Relaxed structures: MgCdTe2

Films of MgCdTe2 with (010) faces were cut to different thicknesses. Each has the bulk's composition, and bare surfaces. Indices refer to the conventional cell of the ordered crystal (Cm). On the cubic axes of the simpler crystal in which Mg and Cd aren't told apart, (010) is of the type {110}. The in-plane lattice was held at the bulk's, and all atoms relaxed.

The (010) surface of MgCdTe2 (Cm), 4.6 Å film, relaxed in HSE06:
16
Lattice="7.9633 0.0009 0 -2.6804 15.0409 0 0 0 15.2892" pbc="T T F"
Te 3.751 2.669 6.238
Te 1.086 6.405 6.253
Te -1.513 10.186 6.29
Te 3.78 13.968 6.273
Cd 4.173 0.129 7.308
Mg 1.541 3.91 7.298
Mg -1.114 7.668 7.302
Cd 4.177 11.417 7.323
Mg 0.226 0.148 7.987
Cd 5.517 3.897 7.966
Cd 2.833 7.649 7.981
Mg 0.2 11.431 7.991
Te -0.172 2.665 8.999
Te 5.12 6.447 9.016
Te -0.254 13.925 9.036
Te 2.411 10.189 9.051

The (010) surface of MgCdTe2 (Cm), 4.6 Å film, relaxed in PBEsol:
16
Lattice="7.899 -0.0009 0 -2.662 14.925 0 0 0 15.2892" pbc="T T F"
Te 3.727 2.632 6.232
Te 1.083 6.363 6.225
Te -1.517 10.115 6.268
Te 3.725 13.842 6.269
Cd 4.141 0.126 7.336
Mg 1.544 3.895 7.332
Mg -1.104 7.615 7.321
Cd 4.141 11.323 7.342
Cd 5.472 3.861 7.947
Mg 0.228 0.153 7.968
Cd 2.809 7.588 7.953
Mg 0.212 11.358 7.957
Te -0.186 2.653 9.021
Te 5.055 6.379 9.02
Te 2.396 10.094 9.057
Te -0.248 13.826 9.064

The (010) surface of MgCdTe2 (Cm), 4.6 Å film, relaxed in r2SCAN:
16
Lattice="7.959 0.0004 0 -2.6798 15.0375 0 0 0 15.2892" pbc="T T F"
Te 3.747 2.664 6.232
Te 1.083 6.401 6.245
Te -1.516 10.183 6.288
Te 3.772 13.961 6.275
Cd 4.174 0.133 7.324
Mg 1.546 3.914 7.308
Mg -1.113 7.667 7.303
Cd 4.176 11.414 7.335
Mg 0.227 0.148 7.986
Cd 5.516 3.895 7.954
Cd 2.834 7.652 7.965
Mg 0.206 11.433 7.981
Te -0.176 2.664 9.001
Te 5.112 6.442 9.014
Te -0.257 13.92 9.044
Te 2.407 10.183 9.057

The (010) surface of MgCdTe2 (Cm), 6.9 Å film, relaxed in HSE06:
24
Lattice="7.9633 0.0009 0 -2.6804 15.0409 0 0 0 17.5776" pbc="T T F"
Te 3.943 2.827 6.301
Te 1.272 6.531 6.302
Te -1.305 10.307 6.344
Te 3.991 14.117 6.338
Mg 1.498 3.885 6.918
Mg -1.144 7.646 6.922
Cd 4.198 0.147 6.955
Cd 4.208 11.427 6.965
Te -0.147 2.7 8.789
Cd 5.062 3.613 8.789
Te 5.152 6.488 8.789
Cd 2.388 7.327 8.789
Te 2.46 10.209 8.789
Mg -0.203 11.119 8.789
Te -0.208 13.952 8.789
Mg 5.099 14.915 8.789
Cd 4.198 0.147 10.622
Cd 4.208 11.427 10.612
Mg 1.498 3.885 10.66
Mg -1.144 7.646 10.656
Te -1.305 10.307 11.234
Te 3.991 14.117 11.24
Te 3.943 2.827 11.277
Te 1.272 6.531 11.275

The (010) surface of MgCdTe2 (Cm), 6.9 Å film, relaxed in PBEsol:
24
Lattice="7.899 -0.0009 0 -2.662 14.925 0 0 0 17.5776" pbc="T T F"
Te 3.938 2.802 6.303
Te 1.286 6.502 6.297
Te -1.299 10.245 6.335
Te 3.952 13.997 6.334
Mg 1.497 3.861 6.946
Mg -1.135 7.59 6.949
Cd 4.182 0.153 7.01
Cd 4.18 11.343 7.024
Te -0.175 2.682 8.789
Cd 4.994 3.569 8.789
Te 5.081 6.415 8.789
Cd 2.345 7.248 8.789
Te 2.429 10.103 8.789
Mg -0.223 11.024 8.789
Te -0.22 13.846 8.789
Mg 5.026 14.79 8.789
Cd 4.182 0.153 10.568
Mg 1.498 3.861 10.631
Mg -1.135 7.59 10.629
Cd 4.179 11.343 10.554
Te -1.299 10.245 11.243
Te 3.952 13.997 11.244
Te 3.938 2.802 11.275
Te 1.286 6.502 11.28

The (010) surface of MgCdTe2 (Cm), 6.9 Å film, relaxed in r2SCAN:
24
Lattice="7.959 0.0004 0 -2.6798 15.0375 0 0 0 17.5776" pbc="T T F"
Te 3.946 2.827 6.293
Te 1.269 6.53 6.292
Te -1.307 10.307 6.341
Te 3.99 14.113 6.338
Mg 1.499 3.885 6.915
Mg -1.148 7.644 6.918
Cd 4.208 0.154 6.981
Cd 4.211 11.429 6.992
Te -0.147 2.706 8.789
Cd 5.05 3.606 8.789
Te 5.146 6.484 8.789
Cd 2.374 7.308 8.789
Te 2.451 10.192 8.789
Mg -0.206 11.114 8.789
Te -0.214 13.945 8.789
Mg 5.095 14.919 8.789
Cd 4.208 0.154 10.597
Cd 4.211 11.429 10.585
Mg 1.499 3.885 10.663
Mg -1.148 7.644 10.659
Te -1.307 10.307 11.237
Te 3.99 14.113 11.239
Te 3.946 2.827 11.284
Te 1.269 6.53 11.286

The (010) surface of MgCdTe2 (Cm), 9.2 Å film, relaxed in HSE06:
32
Lattice="7.9633 0.0009 0 -2.6804 15.0409 0 0 0 19.866" pbc="T T F"
Te 1.268 6.521 6.25
Te 3.945 2.816 6.25
Te -1.33 10.299 6.274
Te 3.972 14.113 6.27
Cd 4.242 0.18 7.073
Mg 1.587 3.937 7.083
Mg -1.065 7.696 7.069
Cd 4.249 11.469 7.067
Cd 5.192 3.666 8.611
Cd 2.512 7.418 8.593
Mg -0.146 11.187 8.604
Mg 5.164 14.958 8.618
Te -0.081 2.719 8.898
Te 5.21 6.516 8.891
Te 2.496 10.262 8.866
Te -0.169 13.987 8.874
Te 3.836 2.742 10.999
Te 1.171 6.467 10.992
Te -1.421 10.239 10.968
Te 3.87 14.036 10.975
Mg 6.504 7.437 11.248
Mg 1.194 3.667 11.262
Cd 3.851 11.187 11.255
Cd 1.172 14.939 11.273
Mg 0.275 0.176 12.797
Cd 5.589 3.949 12.799
Cd 2.902 7.7 12.793
Mg 0.247 11.458 12.783
Te 0.01 2.778 13.592
Te 5.312 6.592 13.596
Te 2.604 10.336 13.616
Te -0.072 14.042 13.616

The (010) surface of MgCdTe2 (Cm), 9.2 Å film, relaxed in PBEsol:
32
Lattice="7.899 -0.0009 0 -2.662 14.925 0 0 0 19.866" pbc="T T F"
Te 3.935 2.788 6.268
Te 1.28 6.486 6.252
Te -1.337 10.226 6.257
Te 3.916 13.985 6.264
Cd 4.224 0.187 7.141
Mg -1.037 7.65 7.136
Cd 4.22 11.383 7.126
Mg 1.607 3.929 7.166
Cd 5.142 3.624 8.623
Cd 2.489 7.359 8.591
Mg -0.16 11.104 8.583
Mg 5.098 14.83 8.608
Te -0.098 2.693 8.933
Te 5.146 6.443 8.915
Te 2.469 10.171 8.886
Te -0.174 13.888 8.906
Te -1.429 10.156 10.933
Te 3.799 2.709 10.98
Te 1.157 6.425 10.96
Te 3.815 13.905 10.951
Cd 3.811 11.087 11.243
Mg 1.171 3.642 11.283
Mg 6.429 7.368 11.258
Cd 1.157 14.821 11.275
Mg 0.294 0.187 12.73
Cd 5.551 3.921 12.739
Cd 2.893 7.65 12.725
Mg 0.276 11.392 12.7
Te -0.006 2.764 13.608
Te 5.247 6.523 13.602
Te 2.604 10.25 13.598
Te -0.051 13.949 13.614

The (010) surface of MgCdTe2 (Cm), 9.2 Å film, relaxed in r2SCAN:
32
Lattice="7.959 0.0004 0 -2.6798 15.0375 0 0 0 19.866" pbc="T T F"
Te 3.948 2.818 6.243
Te 1.266 6.521 6.242
Te -1.333 10.296 6.271
Te 3.97 14.109 6.268
Cd 4.255 0.192 7.096
Mg 1.592 3.94 7.084
Mg -1.067 7.693 7.068
Cd 4.254 11.473 7.09
Cd 5.182 3.66 8.614
Cd 2.503 7.407 8.594
Mg -0.149 11.182 8.602
Mg 5.158 14.957 8.619
Te -0.082 2.721 8.896
Te 5.204 6.511 8.892
Te 2.49 10.252 8.868
Te -0.173 13.982 8.872
Te 3.83 2.733 10.998
Te 1.167 6.463 10.994
Te -1.422 10.239 10.97
Te 3.864 14.029 10.974
Mg 6.498 7.438 11.247
Mg 1.19 3.664 11.264
Cd 3.842 11.178 11.252
Cd 1.163 14.925 11.272
Mg 0.273 0.174 12.798
Cd 5.594 3.955 12.776
Cd 2.915 7.711 12.769
Mg 0.252 11.459 12.782
Te 0.007 2.777 13.595
Te 5.31 6.59 13.598
Te 2.608 10.337 13.623
Te -0.073 14.04 13.624

The (010) surface of MgCdTe2 (Cm), 11.4 Å film, relaxed in HSE06:
40
Lattice="7.9633 0.0009 0 -2.6804 15.0409 0 0 0 22.1544" pbc="T T F"
Te 3.985 2.849 6.261
Te 1.316 6.557 6.264
Te -1.268 10.337 6.31
Te 4.025 14.146 6.302
Cd 4.269 0.199 7.013
Mg 1.596 3.948 7.004
Mg -1.046 7.709 6.999
Cd 4.282 11.486 7.017
Cd 5.18 3.673 8.673
Cd 2.505 7.411 8.667
Mg -0.129 11.187 8.692
Mg 5.173 14.964 8.695
Te -0.084 2.727 8.797
Te 5.217 6.525 8.798
Te 2.515 10.263 8.786
Te -0.157 13.992 8.785
Te 3.876 2.78 11.077
Mg 1.212 3.686 11.077
Te 1.214 6.496 11.077
Mg 6.531 7.457 11.077
Te -1.365 10.27 11.077
Cd 3.898 11.208 11.077
Te 3.924 14.07 11.077
Cd 1.212 14.966 11.077
Te -0.084 2.728 13.357
Te 5.217 6.526 13.356
Te 2.514 10.263 13.368
Te -0.158 13.992 13.369
Cd 5.18 3.673 13.481
Cd 2.505 7.411 13.487
Mg -0.13 11.187 13.463
Mg 5.173 14.964 13.459
Cd 4.269 0.199 15.142
Cd 4.282 11.486 15.137
Mg 1.595 3.948 15.151
Mg -1.047 7.709 15.156
Te -1.268 10.338 15.844
Te 3.985 2.849 15.893
Te 1.315 6.557 15.89
Te 4.025 14.147 15.853

The (010) surface of MgCdTe2 (Cm), 11.4 Å film, relaxed in PBEsol:
40
Lattice="7.899 -0.0009 0 -2.662 14.925 0 0 0 22.1544" pbc="T T F"
Te 3.979 2.821 6.282
Te 1.335 6.531 6.276
Te -1.261 10.275 6.315
Te 3.983 14.021 6.31
Cd 4.256 0.205 7.081
Mg 1.61 3.937 7.066
Mg -1.023 7.662 7.058
Cd 4.258 11.4 7.09
Cd 5.121 3.63 8.693
Cd 2.474 7.346 8.687
Mg -0.139 11.101 8.702
Mg 5.109 14.837 8.703
Te -0.106 2.705 8.81
Te 5.151 6.452 8.812
Te 2.493 10.168 8.813
Te -0.159 13.893 8.812
Te 3.848 2.751 11.077
Mg 1.19 3.651 11.077
Te 1.206 6.453 11.077
Mg 6.458 7.388 11.077
Te -1.368 10.192 11.077
Cd 3.86 11.114 11.077
Te 3.876 13.944 11.077
Cd 1.202 14.851 11.077
Te -0.107 2.706 13.345
Te 5.15 6.453 13.342
Te 2.492 10.169 13.341
Te -0.16 13.893 13.342
Cd 5.12 3.631 13.462
Cd 2.473 7.347 13.468
Mg -0.14 11.101 13.453
Mg 5.108 14.838 13.451
Cd 4.254 0.206 15.073
Mg 1.609 3.938 15.088
Mg -1.024 7.663 15.097
Cd 4.257 11.401 15.065
Te -1.262 10.277 15.839
Te 3.981 14.022 15.844
Te 3.978 2.822 15.873
Te 1.334 6.533 15.878

The (010) surface of MgCdTe2 (Cm), 11.4 Å film, relaxed in r2SCAN:
40
Lattice="7.959 0.0004 0 -2.6798 15.0375 0 0 0 22.1544" pbc="T T F"
Te 3.988 2.848 6.255
Te 1.317 6.558 6.255
Te -1.269 10.338 6.307
Te 4.023 14.142 6.301
Cd 4.28 0.208 7.04
Mg 1.601 3.952 7.004
Mg -1.046 7.709 6.996
Cd 4.288 11.489 7.043
Cd 5.171 3.667 8.673
Cd 2.498 7.401 8.667
Mg -0.131 11.183 8.692
Mg 5.167 14.963 8.696
Te -0.085 2.728 8.793
Te 5.212 6.521 8.794
Te 2.509 10.254 8.79
Te -0.161 13.987 8.789
Te 3.872 2.777 11.077
Mg 1.206 3.683 11.077
Te 1.208 6.493 11.077
Mg 6.519 7.452 11.077
Te -1.366 10.266 11.077
Cd 3.894 11.202 11.077
Te 3.921 14.064 11.077
Cd 1.212 14.96 11.077
Te -0.085 2.729 13.361
Te 5.211 6.521 13.36
Te 2.509 10.254 13.365
Te -0.162 13.987 13.365
Cd 5.171 3.667 13.482
Cd 2.497 7.402 13.487
Mg -0.132 11.183 13.462
Mg 5.167 14.963 13.458
Cd 4.279 0.209 15.115
Cd 4.288 11.49 15.112
Mg 1.6 3.952 15.15
Mg -1.046 7.709 15.158
Te -1.269 10.338 15.847
Te 3.987 2.849 15.9
Te 1.316 6.558 15.899
Te 4.023 14.143 15.853
